CrMoB (P4/nbm)

This crystal was derived from Mo2B (I4/mcm) by making a 2 + 2 superlattice of Mo and Cr (001) planes.

Structure relaxed by r2SCAN in our DFT code. Relaxed separately: the hybrid HSE06 (our DFT code), PBEsol (our DFT code) and the machine-learned potential MACE-MPA-0.

Computing times, on virtual CPUs of a shared AMD EPYC server
Method | k-points | One run
r2SCAN (our DFT code) | 6×6×3 | 80 s on 1 CPU
r2SCAN (VASP) | 6×6×3 | not given
PBEsol (our DFT code) | 6×6×3 | 42 s on 1 CPU
TM (VASP) | 6×6×3 | not given
r2SCAN+rVV10 (our DFT code) | 6×6×3 | 59 s on 1 CPU
HSE06 (our DFT code) | 6×6×3 | 70 s on 8 CPUs
MACE-MPA-0 | n/a | under 1 s on 1 CPU
One run is the wall time to compute the 24-atom cell from scratch, at fixed geometry with those k-points, plus any analysis of its bands, orbitals and charges, which differs between methods.

The properties listed below are for a state with no moment on Cr. HSE06 tends to make a metal's bands too wide and its moments too large, so a GGA is often nearer to measurement. The density of states is a broadened average over interpolated bands, and can be 20% or more from the value at the Fermi level itself.

The crystal is tetragonal, P4/nbm (No. 125, origin choice 1), with a = 5.327 Å, c = 9.071 Å. Its sites are B 2a (0, 0, 0), 2b (0, 0, 1/2), 4g (0, 0, 0.214); Cr 8m (0.167, 0.333, 0.113); Mo 8m (0.329, 0.171, 0.363).

Property | Method and value
Formation energy (eV/atom) | r2SCAN gives −0.232, HSE06 gives 0.038, PBEsol gives −0.356, MACE-MPA-0 gives −0.304
Volume per atom (Å³) | r2SCAN gives 10.73, HSE06 gives 10.55, PBEsol gives 10.57, MACE-MPA-0 gives 10.69
Bulk modulus (GPa) | PBEsol gives 305, MACE-MPA-0 gives 286
Density of states within 0.4 eV of E_F (states/eV per atom) | r2SCAN gives 0.71, HSE06 gives 0.51, PBEsol gives 0.76
Shear modulus (GPa) | PBEsol gives 167, MACE-MPA-0 gives 141
Debye temperature from elasticity (K) | PBEsol gives 676, MACE-MPA-0 gives 624

It has no band gap in r2SCAN, and the states at the Fermi level are mainly Cr d and Mo d. It has none in HSE06 either.

At 0 K, PBEsol finds no imaginary vibration at the zone centre.